Relaxed structures: SnGe3Si8

In SnGe3Si8, every Si atom was replaced by C or Pb. Each began in the structure of SnGe3Si8, and the atoms and the lattice relaxed within its symmetry.

SnGe3Si8 (P3m1), relaxed in HISS+SOC (our DFT code):
{"group": "P3m1", "cell": {"a": 3.931, "c": 19.309}, "sites": [["Ge", "1a", 0, 0, 0.1309], ["Ge", "1a", 0, 0, 0.743], ["Ge", "1c", "2/3", "1/3", 0.5783], ["Si", "1a", 0, 0, 0.255], ["Si", "1a", 0, 0, 0.6191], ["Si", "1b", "1/3", "2/3", 0.2937], ["Si", "1b", "1/3", "2/3", 0.4155], ["Si", "1b", "1/3", "2/3", 0.7838], ["Si", "1c", "2/3", "1/3", 0.0901], ["Si", "1c", "2/3", "1/3", 0.4541], ["Si", "1c", "2/3", "1/3", 0.9695], ["Sn", "1b", "1/3", "2/3", 0.9171]]}

SnGe3Si8 (P3m1), relaxed in LDA (SIESTA):
{"group": "P3m1", "cell": {"a": 3.935, "c": 19.329}, "sites": [["Ge", "1a", 0, 0, 0.1315], ["Ge", "1a", 0, 0, 0.7426], ["Ge", "1c", "2/3", "1/3", 0.5778], ["Si", "1a", 0, 0, 0.2558], ["Si", "1a", 0, 0, 0.6186], ["Si", "1b", "1/3", "2/3", 0.2938], ["Si", "1b", "1/3", "2/3", 0.4155], ["Si", "1b", "1/3", "2/3", 0.7836], ["Si", "1c", "2/3", "1/3", 0.0905], ["Si", "1c", "2/3", "1/3", 0.4534], ["Si", "1c", "2/3", "1/3", 0.9701], ["Sn", "1b", "1/3", "2/3", 0.9167]]}

SnGe3C8 (P3m1), unstable to distortion according to a learned potential, relaxed in PBEsol (our DFT code):
{"group": "P3m1", "cell": {"a": 3.098, "c": 15.201}, "sites": [["C", "1a", 0, 0, 0.2698], ["C", "1a", 0, 0, 0.6091], ["C", "1b", "1/3", "2/3", 0.3024], ["C", "1b", "1/3", "2/3", 0.4008], ["C", "1b", "1/3", "2/3", 0.7842], ["C", "1c", "2/3", "1/3", 0.0918], ["C", "1c", "2/3", "1/3", 0.4332], ["C", "1c", "2/3", "1/3", 0.992], ["Ge", "1a", 0, 0, 0.1406], ["Ge", "1a", 0, 0, 0.7377], ["Ge", "1c", "2/3", "1/3", 0.5626], ["Sn", "1b", "1/3", "2/3", 0.9258]]}

SnGe3Pb8 (P3m1), unstable to distortion according to a learned potential, relaxed in PBEsol (our DFT code):
{"group": "P3m1", "cell": {"a": 4.633, "c": 23.107}, "sites": [["Ge", "1a", 0, 0, 0.1215], ["Ge", "1a", 0, 0, 0.7475], ["Ge", "1c", "2/3", "1/3", 0.5919], ["Pb", "1a", 0, 0, 0.2395], ["Pb", "1a", 0, 0, 0.6282], ["Pb", "1b", "1/3", "2/3", 0.2926], ["Pb", "1b", "1/3", "2/3", 0.4208], ["Pb", "1b", "1/3", "2/3", 0.783], ["Pb", "1c", "2/3", "1/3", 0.0856], ["Pb", "1c", "2/3", "1/3", 0.4741], ["Pb", "1c", "2/3", "1/3", 0.9555], ["Sn", "1b", "1/3", "2/3", 0.9098]]}

SnGe3Pb8 (P3m1), unstable to distortion according to a learned potential, relaxed in HISS+SOC (our DFT code):
{"group": "P3m1", "cell": {"a": 4.617, "c": 22.951}, "sites": [["Ge", "1a", 0, 0, 0.1211], ["Ge", "1a", 0, 0, 0.7475], ["Ge", "1c", "2/3", "1/3", 0.5919], ["Pb", "1a", 0, 0, 0.2397], ["Pb", "1a", 0, 0, 0.6282], ["Pb", "1b", "1/3", "2/3", 0.2921], ["Pb", "1b", "1/3", "2/3", 0.4213], ["Pb", "1b", "1/3", "2/3", 0.7835], ["Pb", "1c", "2/3", "1/3", 0.0854], ["Pb", "1c", "2/3", "1/3", 0.4735], ["Pb", "1c", "2/3", "1/3", 0.9555], ["Sn", "1b", "1/3", "2/3", 0.9103]]}

SnGe3Pb8 (P3m1), unstable to distortion according to a learned potential, relaxed in LDA (SIESTA):
{"group": "P3m1", "cell": {"a": 4.612, "c": 22.98}, "sites": [["Ge", "1a", 0, 0, 0.1213], ["Ge", "1a", 0, 0, 0.7477], ["Ge", "1c", "2/3", "1/3", 0.592], ["Pb", "1a", 0, 0, 0.2396], ["Pb", "1a", 0, 0, 0.6282], ["Pb", "1b", "1/3", "2/3", 0.2925], ["Pb", "1b", "1/3", "2/3", 0.4207], ["Pb", "1b", "1/3", "2/3", 0.7833], ["Pb", "1c", "2/3", "1/3", 0.0853], ["Pb", "1c", "2/3", "1/3", 0.4738], ["Pb", "1c", "2/3", "1/3", 0.9555], ["Sn", "1b", "1/3", "2/3", 0.91]]}
